Relaxed structures: Ba3Sr

In Ba3Sr, one Ba atom in 27 (next to 12 Ba) was replaced by Cs, La or Lu. All runs used one cell of 36 atoms, in which the atoms and the lattice relaxed.

Ba3Sr (P-6m2), relaxed in HSE06:
{"group": "P-6m2", "cell": {"a": 4.5, "c": 14.834}, "sites": [["Ba", "1a", 0, 0, 0], ["Ba", "2h", "1/3", "2/3", 0.2546], ["Sr", "1b", 0, 0, 0.5]]}

Cs substituting for Ba (next to 12 Ba) in Ba3Sr (P-6m2), 1 in 27, relaxed in r2SCAN:
{"group": "P-6m2", "cell": {"a": 13.411, "c": 14.82}, "sites": [["Ba", "1c", "1/3", "2/3", 0], ["Ba", "1e", "2/3", "1/3", 0], ["Ba", "6l", 0.0001, 0.3368, 0], ["Ba", "6n", 0.1108, 0.5554, 0.2535], ["Ba", "6n", 0.1126, 0.2251, 0.2575], ["Ba", "6n", 0.4455, 0.2227, 0.2542], ["Cs", "1a", 0, 0, 0], ["Sr", "1b", 0, 0, 0.5], ["Sr", "1d", "1/3", "2/3", 0.5], ["Sr", "1f", "2/3", "1/3", 0.5], ["Sr", "6m", 0.3344, 0.0002, 0.5]]}

Cs substituting for Ba (next to 12 Ba) in Ba3Sr (P-6m2), 1 in 27, relaxed in PBEsol:
{"group": "P-6m2", "cell": {"a": 12.906, "c": 14.177}, "sites": [["Ba", "1c", "1/3", "2/3", 0], ["Ba", "1e", "2/3", "1/3", 0], ["Ba", "6l", 0, 0.3363, 0], ["Ba", "6n", 0.1109, 0.5555, 0.2523], ["Ba", "6n", 0.1123, 0.2246, 0.2554], ["Ba", "6n", 0.4453, 0.2226, 0.2528], ["Cs", "1a", 0, 0, 0], ["Sr", "1b", 0, 0, 0.5], ["Sr", "1d", "1/3", "2/3", 0.5], ["Sr", "1f", "2/3", "1/3", 0.5], ["Sr", "6m", 0.334, 0.0001, 0.5]]}

Cs substituting for Ba (next to 12 Ba) in Ba3Sr (P-6m2), 1 in 27, relaxed in HSE06:
{"group": "P-6m2", "cell": {"a": 13.573, "c": 14.886}, "sites": [["Ba", "1c", "1/3", "2/3", 0], ["Ba", "1e", "2/3", "1/3", 0], ["Ba", "6l", 0.0005, 0.3374, 0], ["Ba", "6n", 0.1108, 0.5554, 0.2545], ["Ba", "6n", 0.1129, 0.2258, 0.2584], ["Ba", "6n", 0.4458, 0.2229, 0.255], ["Cs", "1a", 0, 0, 0], ["Sr", "1b", 0, 0, 0.5], ["Sr", "1d", "1/3", "2/3", 0.5], ["Sr", "1f", "2/3", "1/3", 0.5], ["Sr", "6m", 0.0001, 0.3349, 0.5]]}

La substituting for Ba (next to 12 Ba) in Ba3Sr (P-6m2), 1 in 27, relaxed in r2SCAN:
{"group": "P-6m2", "cell": {"a": 13.261, "c": 14.657}, "sites": [["Ba", "1c", "1/3", "2/3", 0], ["Ba", "1e", "2/3", "1/3", 0], ["Ba", "6l", 0.3265, 0.0007, 0], ["Ba", "6n", 0.1088, 0.2175, 0.2468], ["Ba", "6n", 0.1112, 0.5556, 0.2528], ["Ba", "6n", 0.4444, 0.2222, 0.2544], ["La", "1a", 0, 0, 0], ["Sr", "1b", 0, 0, 0.5], ["Sr", "1d", "1/3", "2/3", 0.5], ["Sr", "1f", "2/3", "1/3", 0.5], ["Sr", "6m", 0.0008, 0.3328, 0.5]]}

La substituting for Ba (next to 12 Ba) in Ba3Sr (P-6m2), 1 in 27, relaxed in PBEsol:
{"group": "P-6m2", "cell": {"a": 12.78, "c": 14.019}, "sites": [["Ba", "1c", "1/3", "2/3", 0], ["Ba", "1e", "2/3", "1/3", 0], ["Ba", "6l", 0.3276, 0.0006, 0], ["Ba", "6n", 0.1088, 0.2175, 0.2456], ["Ba", "6n", 0.111, 0.5555, 0.2513], ["Ba", "6n", 0.4446, 0.2223, 0.2527], ["La", "1a", 0, 0, 0], ["Sr", "1b", 0, 0, 0.5], ["Sr", "1d", "1/3", "2/3", 0.5], ["Sr", "1f", "2/3", "1/3", 0.5], ["Sr", "6m", 0.0006, 0.3328, 0.5]]}

La substituting for Ba (next to 12 Ba) in Ba3Sr (P-6m2), 1 in 27, relaxed in HSE06:
{"group": "P-6m2", "cell": {"a": 13.401, "c": 14.738}, "sites": [["Ba", "1c", "1/3", "2/3", 0], ["Ba", "1e", "2/3", "1/3", 0], ["Ba", "6l", 0.3258, 0.0008, 0], ["Ba", "6n", 0.1087, 0.2173, 0.2484], ["Ba", "6n", 0.1113, 0.5556, 0.2537], ["Ba", "6n", 0.4439, 0.222, 0.2549], ["La", "1a", 0, 0, 0], ["Sr", "1b", 0, 0, 0.5], ["Sr", "1d", "1/3", "2/3", 0.5], ["Sr", "1f", "2/3", "1/3", 0.5], ["Sr", "6m", 0.0004, 0.3322, 0.5]]}

Lu substituting for Ba (next to 12 Ba) in Ba3Sr (P-6m2), 1 in 27, relaxed in r2SCAN:
{"group": "P-6m2", "cell": {"a": 13.232, "c": 14.59}, "sites": [["Ba", "1c", "1/3", "2/3", 0], ["Ba", "1e", "2/3", "1/3", 0], ["Ba", "6l", 0, 0.3224, 0], ["Ba", "6n", 0.1079, 0.2157, 0.2441], ["Ba", "6n", 0.1105, 0.5552, 0.2517], ["Ba", "6n", 0.4442, 0.2221, 0.2546], ["Lu", "1a", 0, 0, 0], ["Sr", "1b", 0, 0, 0.5], ["Sr", "1d", "1/3", "2/3", 0.5], ["Sr", "1f", "2/3", "1/3", 0.5], ["Sr", "6m", 0.0009, 0.3325, 0.5]]}

Lu substituting for Ba (next to 12 Ba) in Ba3Sr (P-6m2), 1 in 27, relaxed in PBEsol:
{"group": "P-6m2", "cell": {"a": 12.753, "c": 13.971}, "sites": [["Ba", "1c", "1/3", "2/3", 0], ["Ba", "1e", "2/3", "1/3", 0], ["Ba", "6l", 0.3247, 0.0004, 0], ["Ba", "6n", 0.1085, 0.2169, 0.244], ["Ba", "6n", 0.1104, 0.5552, 0.2506], ["Ba", "6n", 0.4442, 0.2221, 0.2526], ["Lu", "1a", 0, 0, 0], ["Sr", "1b", 0, 0, 0.5], ["Sr", "1d", "1/3", "2/3", 0.5], ["Sr", "1f", "2/3", "1/3", 0.5], ["Sr", "6m", 0.0007, 0.3326, 0.5]]}

Lu substituting for Ba (next to 12 Ba) in Ba3Sr (P-6m2), 1 in 27, relaxed in HSE06:
{"group": "P-6m2", "cell": {"a": 13.386, "c": 14.685}, "sites": [["Ba", "1c", "1/3", "2/3", 0], ["Ba", "1e", "2/3", "1/3", 0], ["Ba", "6l", 0.3227, 0.0001, 0], ["Ba", "6n", 0.1079, 0.2157, 0.2462], ["Ba", "6n", 0.1108, 0.5554, 0.2528], ["Ba", "6n", 0.4438, 0.2219, 0.255], ["Lu", "1a", 0, 0, 0], ["Sr", "1b", 0, 0, 0.5], ["Sr", "1d", "1/3", "2/3", 0.5], ["Sr", "1f", "2/3", "1/3", 0.5], ["Sr", "6m", 0.0003, 0.3318, 0.5]]}
